Relaxed structures: TaGe2

Films of TaGe2 with (0001) faces were cut to different thicknesses. Each has the bulk's composition, and bare surfaces. The in-plane lattice was held at the bulk's, and all atoms relaxed.

The (0001) surface of TaGe2 (P6422), 4.5 Å film, relaxed in r2SCAN (VASP):
6
Lattice="4.9722 0 0 -2.4861 4.3061 0 0 0 15.246" pbc="T T F"
Ge 1.285 0.538 6.367
Ge 1.285 3.768 6.367
Ta -1.115 2.153 6.808
Ta 1.115 2.153 8.438
Ge 3.687 0.538 8.879
Ge -1.285 3.768 8.879

The (0001) surface of TaGe2 (P6422), 4.5 Å film, relaxed in PBEsol (GPAW):
6
Lattice="4.9441 0 0 -2.472 4.2817 0 0 0 15.246" pbc="T T F"
Ge 1.323 0.556 6.365
Ge 1.323 3.726 6.365
Ta -1.105 2.141 6.794
Ta 1.105 2.141 8.452
Ge 3.621 0.556 8.881
Ge -1.323 3.726 8.881

The (0001) surface of TaGe2 (P6422), 6.7 Å film, relaxed in r2SCAN (VASP):
9
Lattice="4.9722 0 0 -2.4861 4.3061 0 0 0 17.492" pbc="T T F"
Ge 1.295 0.63 6.326
Ge 1.03 3.276 6.308
Ta 3.51 2.122 6.66
Ge 3.835 0.657 8.746
Ta 1.398 2.064 8.746
Ge -1.305 3.624 8.746
Ta 2.403 0.205 10.832
Ge 0.164 1.777 11.184
Ge 2.588 2.87 11.166

The (0001) surface of TaGe2 (P6422), 6.7 Å film, relaxed in PBEsol (GPAW):
9
Lattice="4.9441 0 0 -2.472 4.2817 0 0 0 17.492" pbc="T T F"
Ge 1.204 0.677 6.343
Ge 1.072 3.392 6.363
Ta 3.525 2.085 6.646
Ge 3.845 0.634 8.746
Ta 1.412 2.039 8.746
Ge -1.213 3.555 8.746
Ta 2.429 0.187 10.846
Ge 0.071 1.657 11.129
Ge 2.487 2.901 11.149

The (0001) surface of TaGe2 (P6422), 9.0 Å film, relaxed in r2SCAN (VASP):
12
Lattice="4.9722 0 0 -2.4861 4.3061 0 0 0 19.738" pbc="T T F"
Ge 1.321 1.303 6.121
Ge 0.92 3.794 6.337
Ta -1.162 2.137 6.653
Ge -1.37 3.642 8.698
Ge 3.686 0.685 8.766
Ta 1.1 2.183 8.765
Ge -0.017 1.299 11.04
Ge 2.437 2.85 10.972
Ta -0.046 4.168 10.973
Ta -1.217 2.231 13.085
Ge 1.26 3.206 13.401
Ge 1.789 0.492 13.617

The (0001) surface of TaGe2 (P6422), 9.0 Å film, relaxed in PBEsol (GPAW):
12
Lattice="4.9441 0 0 -2.472 4.2817 0 0 0 19.738" pbc="T T F"
Ge 1.364 0.876 6.321
Ge 1.211 3.545 6.326
Ta -1.101 2.149 6.632
Ge 3.645 0.674 8.721
Ge -1.362 3.607 8.714
Ta 1.087 2.166 8.773
Ge -0.029 1.298 11.024
Ge 2.407 2.82 11.017
Ta -0.052 4.14 10.965
Ta -1.161 2.254 13.106
Ge 1.441 0.743 13.417
Ge 1.204 3.557 13.412

The (0001) surface of TaGe2 (P6422), 11.2 Å film, relaxed in r2SCAN (VASP):
15
Lattice="4.9722 0 0 -2.4861 4.3061 0 0 0 21.9841" pbc="T T F"
Ge 1.367 1.055 6.183
Ge 1.195 3.57 6.325
Ta -1.129 2.104 6.641
Ge 3.742 0.608 8.709
Ge -1.301 3.609 8.681
Ta 1.189 2.107 8.781
Ge 0 1.334 10.992
Ge 2.486 2.816 10.992
Ta 0 4.192 10.992
Ta -1.189 2.107 13.204
Ge 1.23 0.608 13.275
Ge 1.301 3.609 13.303
Ta 1.129 2.104 15.343
Ge -1.195 3.57 15.66
Ge 3.605 1.055 15.801

The (0001) surface of TaGe2 (P6422), 11.2 Å film, relaxed in PBEsol (GPAW):
15
Lattice="4.9441 0 0 -2.472 4.2817 0 0 0 21.9841" pbc="T T F"
Ge 1.378 0.857 6.307
Ge 1.261 3.49 6.302
Ta -1.103 2.151 6.628
Ge 3.71 0.652 8.694
Ge -1.296 3.626 8.699
Ta 1.174 2.153 8.776
Ge 0 1.363 10.992
Ge 2.472 2.826 10.992
Ta 0 4.207 10.992
Ta -1.174 2.153 13.208
Ge 1.235 0.652 13.29
Ge 1.296 3.626 13.285
Ta 1.103 2.151 15.356
Ge 3.567 0.857 15.677
Ge -1.261 3.49 15.682
